Tetragonal Zr2CrAg from first principles

Zr2CrAg was modelled from Zr2MoAg (P4/mmm) by replacing Mo by Cr.

How was it computed?
We optimised the atoms and lattice with plane-wave r2SCAN in VASP, keeping the symmetry. We then ran RPA@r2SCAN (VASP) on the result. For comparison we relaxed it with PBEsol (GPAW).

Computing times, on virtual CPUs of a shared Intel Xeon server
Method | k-points | One run
r2SCAN (VASP) | 11×11×6 | not given
r2SCAN (GPAW) | 11×11×6 | 2.2 min on 6 CPUs
PBEsol (GPAW) | 11×11×6 | 87 s on 2 CPUs
LAK (VASP) | 11×11×6 | not given
RPA@r2SCAN (VASP) | n/a | not given
PBEsol+DMFT (w2dynamics) | 16×16×8 | not given
One run is the wall time to compute the 4-atom cell from scratch, at fixed geometry with those k-points, plus any analysis of its bands, orbitals and charges, which differs between methods. The RPA's time for a cell covers about twenty starts of its program, on the primitive cell and several k-meshes, which count as one run. DMFT's k-points and times are for primitive cells, which can have fewer atoms, and one run covers its bands and all the iterations of its loop.

The properties listed below are for a state with no moment on Cr. The RPA's numerical error is about 5 meV per atom in a crystal with a clear gap and 15 in one without, or at times three times that, so it doesn't resolve smaller differences. Its formation energies count from magnetic elements whose own energies can be 0.1 to 0.2 eV per atom off. The Fermi velocity is from interpolated bands, which at times puts it 10 to 20% too low. The density of states is a broadened average over interpolated bands, and can be 20% or more from the value at the Fermi level itself.

Where are the atoms?
The crystal is tetragonal, P4/mmm (No. 123), with a = 3.230 Å, c = 7.111 Å. Its sites are Zr 2g (0, 0, 0.217); Cr 1c (1/2, 1/2, 0); Ag 1d (1/2, 1/2, 1/2).

What does the calculation predict?
Property | r2SCAN | PBEsol | RPA@r2SCAN
Formation energy (eV/atom) | 0.105 | 0.012 | 0.055
Volume per atom (Å³) | 18.55 | 17.91 | n/a
Density of states at E_F (states/eV per atom) | 0.94 | 1.03 | n/a
Mean Fermi velocity (10⁵ m/s) | 3.2 | 3.0 | n/a

It has no band gap in r2SCAN, and the states at the Fermi level are mainly Cr d and Zr d. Dynamical mean-field theory (PBEsol+DMFT in w2dynamics; U = 4.5 eV and J = 0.7 eV on Cr d) describes the paramagnet at 600 K. Such results depend on U and J. The paramagnet is a Fermi liquid. It has a mass enhancement of 1.2 and no large unscreened d moment.

What is known of its stability?
At 0 K, N12 in the program VASP finds no imaginary vibration at the zone centre. In r2SCAN it is unstable against its elements.